Relaxed structures: Si2GeSn

In strained Si2GeSn, one Sn atom in 8 (next to 1 Ge and 3 Si) was replaced by In or Pb. All runs used one cell of 32 atoms, in which the atoms and the lattice normal to the strained plane relaxed.

Si2GeSn (Pm), under +1.5% of biaxial strain in the (010) plane ({11-20} on the underlying hexagonal axes), relaxed in PBE (our DFT code):
{"group": "Pm", "cell": {"a": 7.239, "b": 4.088, "c": 7.274, "beta": 109.25}, "sites": [["Ge", "1a", 0.3693, 0, 0.1067], ["Ge", "1b", 0.3813, 0.5, 0.6474], ["Si", "1a", 0.8813, 0, 0.6483], ["Si", "1a", 0.9942, 0, 0.9965], ["Si", "1b", 0.5057, 0.5, 0.9992], ["Si", "1b", 0.8671, 0.5, 0.1064], ["Sn", "1a", 0.5049, 0, 0.4984], ["Sn", "1b", 0.9962, 0.5, 0.497]]}

Si2GeSn (Pm), under +1.5% of biaxial strain in the (010) plane ({11-20} on the underlying hexagonal axes), relaxed in r2SCAN+rVV10 (our DFT code):
{"group": "Pm", "cell": {"a": 7.239, "b": 4.012, "c": 7.274, "beta": 109.25}, "sites": [["Ge", "1a", 0.3693, 0, 0.1083], ["Ge", "1b", 0.3793, 0.5, 0.6468], ["Si", "1a", 0.8803, 0, 0.6478], ["Si", "1a", 0.9956, 0, 0.9962], ["Si", "1b", 0.5047, 0.5, 0.9977], ["Si", "1b", 0.8671, 0.5, 0.1075], ["Sn", "1a", 0.5057, 0, 0.4988], ["Sn", "1b", 0.998, 0.5, 0.497]]}

Si2GeSn (Pm), under +1.5% of biaxial strain in the (010) plane ({11-20} on the underlying hexagonal axes), relaxed in LDA (CP2K):
{"group": "Pm", "cell": {"a": 7.239, "b": 3.94, "c": 7.274, "beta": 109.25}, "sites": [["Ge", "1a", 0.3691, 0, 0.1095], ["Ge", "1b", 0.3787, 0.5, 0.6475], ["Si", "1a", 0.8784, 0, 0.6468], ["Si", "1a", 0.9953, 0, 0.9949], ["Si", "1b", 0.5053, 0.5, 0.9982], ["Si", "1b", 0.8668, 0.5, 0.1077], ["Sn", "1a", 0.5069, 0, 0.4987], ["Sn", "1b", 0.9996, 0.5, 0.4967]]}

In substituting for Sn (next to 1 Ge and 3 Si) in Si2GeSn (Pm), under +1.5% of biaxial strain in the (010) plane ({11-20} on the underlying hexagonal axes), 1 in 8, relaxed in PBE (our DFT code):
32
Lattice="-4.8877 -6.8345 0 -2.3861 6.8346 8.1495 -2.3861 6.8346 -8.1495" pbc="T T T"
Si -3.476 7.736 -6.112
Si -7.275 0.03 -4.063
Si -5.019 0.78 -4.104
Sn -4.812 3.351 -4.06
Ge -2.288 4.301 -4.085
Sn -3.626 0.041 -2.064
Ge -3.804 -2.595 -2.049
Si -1.181 3.382 -2.04
Ge -6.19 4.24 -2.026
Sn -6.012 6.876 -2.01
Si -3.479 7.738 -2.025
Si -3.567 10.217 -2.034
Si -4.889 -6.804 -0.011
Si -7.246 0.044 0.011
Si -4.985 0.8 -0.009
Sn -4.82 3.382 0.032
Ge -2.289 4.316 0
Si -7.406 7.614 0.029
Sn -7.198 10.186 -0.015
Ge -4.674 11.136 0.01
Si -6.067 -3.453 2.037
Ge -3.796 -2.613 2.037
Sn -3.616 0.022 2.037
Si -8.417 3.367 2.037
Ge -6.21 4.315 2.037
In -5.944 6.923 2.037
Si -3.454 7.744 2.037
Sn -4.82 3.382 4.043
Si -7.246 0.044 4.064
Si -4.985 0.8 4.084
Ge -2.289 4.316 4.075
Si -3.479 7.738 6.1

In substituting for Sn (next to 1 Ge and 3 Si) in Si2GeSn (Pm), under +1.5% of biaxial strain in the (010) plane ({11-20} on the underlying hexagonal axes), 1 in 8, relaxed in r2SCAN+rVV10 (our DFT code):
32
Lattice="-4.8877 -6.8345 0 -2.3861 6.8346 8.0039 -2.3861 6.8346 -8.0039" pbc="T T T"
Si -3.486 7.736 -6.003
Si -7.269 0.025 -3.991
Si -5.022 0.791 -4.033
Sn -4.807 3.353 -3.989
Ge -2.297 4.304 -4.012
Si -6.063 -3.446 -2.004
Ge -3.806 -2.59 -2.01
Sn -3.619 0.028 -2.031
Si -8.449 3.389 -1.998
Ge -6.192 4.245 -1.992
Sn -6.005 6.863 -1.971
Si -3.488 7.737 -1.989
Si -4.883 -6.81 -0.01
Si -7.241 0.039 0.01
Si -4.985 0.807 -0.011
Sn -4.813 3.381 0.028
Ge -2.298 4.319 0
Si -7.408 7.625 0.031
Sn -7.193 10.188 -0.013
Ge -4.683 11.138 0.01
Si -6.061 -3.445 2.001
Ge -3.799 -2.605 2.001
Sn -3.61 0.012 2.001
Si -8.413 3.373 2.001
Ge -6.21 4.307 2.001
In -5.939 6.897 2.001
Si -3.467 7.743 2.001
Si -7.241 0.039 3.991
Si -4.985 0.807 4.013
Sn -4.813 3.381 3.974
Ge -2.298 4.319 4.002
Si -3.488 7.737 5.991

In substituting for Sn (next to 1 Ge and 3 Si) in Si2GeSn (Pm), under +1.5% of biaxial strain in the (010) plane ({11-20} on the underlying hexagonal axes), 1 in 8, relaxed in LDA (CP2K):
32
Lattice="-4.8877 -6.8345 0 -2.3861 6.8346 7.8516 -2.3861 6.8346 -7.8516" pbc="T T T"
Si -3.501 7.736 -5.889
Si -5.032 0.824 -3.964
Si -7.267 0.025 -3.916
Sn -4.809 3.358 -3.911
Ge -2.306 4.301 -3.938
Si -6.056 -3.45 -1.968
Ge -3.807 -2.578 -1.981
Sn -3.617 0.015 -2.012
Si -8.442 3.385 -1.958
Ge -6.193 4.256 -1.944
Sn -6.003 6.85 -1.914
Si -3.499 7.737 -1.947
Si -4.881 -6.81 -0.009
Si -7.229 0.034 0.008
Si -4.98 0.816 -0.023
Sn -4.808 3.362 0.028
Ge -2.308 4.312 -0.001
Si -7.418 7.659 0.038
Sn -7.195 10.192 -0.015
Ge -4.692 11.135 0.012
Si -6.054 -3.449 1.963
Ge -3.801 -2.588 1.963
Sn -3.613 0.005 1.963
Si -8.401 3.368 1.963
Ge -6.204 4.308 1.963
In -5.923 6.877 1.963
Si -3.467 7.744 1.963
Si -7.229 0.034 3.917
Si -4.98 0.816 3.948
Sn -4.808 3.362 3.897
Ge -2.308 4.312 3.927
Si -3.499 7.737 5.873

Pb substituting for Sn (next to 1 Ge and 3 Si) in Si2GeSn (Pm), under +1.5% of biaxial strain in the (010) plane ({11-20} on the underlying hexagonal axes), 1 in 8, relaxed in PBE (our DFT code):
32
Lattice="-4.8877 -6.8345 0 -2.3861 6.8346 8.197 -2.3861 6.8346 -8.197" pbc="T T T"
Si -3.481 7.743 -6.148
Si -7.28 0.04 -4.092
Si -5.033 0.83 -4.063
Sn -4.815 3.396 -4.093
Ge -2.282 4.308 -4.098
Si -6.063 -3.456 -2.05
Ge -3.802 -2.602 -2.058
Sn -3.625 0.026 -2.057
Si -8.449 3.379 -2.048
Ge -6.188 4.233 -2.04
Sn -6.011 6.861 -2.042
Si -3.482 7.744 -2.041
Si -4.894 -6.795 -0.007
Si -7.247 0.041 -0.004
Si -4.984 0.802 -0.005
Sn -4.801 3.373 -0.007
Ge -2.279 4.31 0
Si -7.419 7.665 -0.035
Sn -7.201 10.23 -0.006
Ge -4.668 11.143 -0.001
Si -6.063 -3.457 2.049
Ge -3.8 -2.607 2.049
Sn -3.625 0.024 2.049
Si -8.446 3.376 2.049
Ge -6.179 4.182 2.049
Pb -6 6.868 2.049
Si -3.421 7.756 2.049
Si -7.247 0.041 4.103
Si -4.984 0.802 4.103
Sn -4.801 3.373 4.105
Ge -2.279 4.31 4.098
Si -3.482 7.744 6.14

Pb substituting for Sn (next to 1 Ge and 3 Si) in Si2GeSn (Pm), under +1.5% of biaxial strain in the (010) plane ({11-20} on the underlying hexagonal axes), 1 in 8, relaxed in r2SCAN+rVV10 (our DFT code):
32
Lattice="-4.8877 -6.8345 0 -2.3861 6.8346 8.0407 -2.3861 6.8346 -8.0407" pbc="T T T"
Si -3.489 7.743 -6.031
Si -7.273 0.03 -4.015
Si -5.031 0.836 -3.988
Sn -4.816 3.389 -4.015
Ge -2.294 4.307 -4.02
Si -6.054 -3.449 -2.012
Ge -3.801 -2.588 -2.019
Sn -3.62 0.014 -2.019
Si -8.44 3.386 -2.009
Ge -6.188 4.246 -2.001
Sn -6.006 6.849 -2.001
Si -3.49 7.744 -2.002
Si -4.887 -6.805 -0.006
Si -7.243 0.03 -0.005
Si -4.985 0.809 -0.005
Sn -4.803 3.368 -0.006
Ge -2.29 4.31 0
Si -7.417 7.671 -0.032
Sn -7.202 10.224 -0.006
Ge -4.68 11.142 -0.001
Si -6.054 -3.45 2.01
Ge -3.8 -2.593 2.01
Sn -3.62 0.013 2.01
Si -8.437 3.384 2.01
Ge -6.179 4.199 2.01
Pb -5.993 6.857 2.01
Si -3.432 7.756 2.01
Si -7.243 0.03 4.025
Si -4.985 0.809 4.026
Sn -4.803 3.368 4.027
Ge -2.29 4.31 4.02
Si -3.49 7.744 6.023

Pb substituting for Sn (next to 1 Ge and 3 Si) in Si2GeSn (Pm), under +1.5% of biaxial strain in the (010) plane ({11-20} on the underlying hexagonal axes), 1 in 8, relaxed in LDA (CP2K):
32
Lattice="-4.8877 -6.8345 0 -2.3861 6.8346 7.882 -2.3861 6.8346 -7.882" pbc="T T T"
Si -3.49 7.745 -5.911
Si -7.26 0.032 -3.937
Si -5.025 0.846 -3.915
Sn -4.809 3.376 -3.936
Ge -2.302 4.31 -3.94
Si -6.056 -3.454 -1.971
Ge -3.81 -2.584 -1.978
Sn -3.613 0.002 -1.978
Si -8.442 3.381 -1.97
Ge -6.196 4.25 -1.963
Sn -5.999 6.836 -1.963
Si -3.49 7.746 -1.965
Si -4.874 -6.802 -0.004
Si -7.236 0.034 -0.004
Si -4.988 0.827 -0.006
Sn -4.798 3.361 -0.005
Ge -2.299 4.313 0
Si -7.411 7.681 -0.026
Sn -7.195 10.211 -0.005
Ge -4.688 11.145 -0.001
Si -6.056 -3.454 1.97
Ge -3.809 -2.588 1.97
Sn -3.614 0.002 1.97
Si -8.44 3.378 1.97
Ge -6.191 4.214 1.97
Pb -5.989 6.838 1.97
Si -3.444 7.757 1.97
Si -7.236 0.034 3.945
Si -4.988 0.827 3.947
Sn -4.798 3.361 3.946
Ge -2.299 4.313 3.941
Si -3.49 7.746 5.906
